Relaxed structures: GaP

The amount of Mg in GaP was varied, by putting it in place of one Ga atom in cells of 32, 16 and 8 atoms. In each cell the atoms and the lattice relaxed.

Mg substituting for Ga in GaP (F-43m), 6.25% Mg, relaxed in PBE:
{"group": "I-43m", "cell": {"a": 11.048}, "sites": [["Ga", "6b", 0, 0, 0.5], ["Ga", "24g", 0.0022, 0.251, 0.251], ["Mg", "2a", 0, 0, 0], ["P", "8c", 0.1301, 0.1301, 0.1301], ["P", "24g", 0.1237, 0.1237, 0.6257]]}

Mg substituting for Ga in GaP (F-43m), 12.5% Mg, relaxed in PBE:
{"group": "F-43m", "cell": {"a": 11.091}, "sites": [["Ga", "4b", 0, 0, 0.5], ["Ga", "24g", 0.0023, 0.25, 0.25], ["Mg", "4a", 0, 0, 0], ["P", "16e", 0.1252, 0.1252, 0.6252], ["P", "16e", 0.1283, 0.1283, 0.1283]]}

Mg substituting for Ga in GaP (F-43m), 25% Mg, spin-polarized, relaxed in PBE:
{"group": "P-43m", "cell": {"a": 5.588}, "sites": [["Ga", "3c", 0, 0.5, 0.5], ["Mg", "1a", 0, 0, 0], ["P", "4e", 0.258, 0.258, 0.742]]}
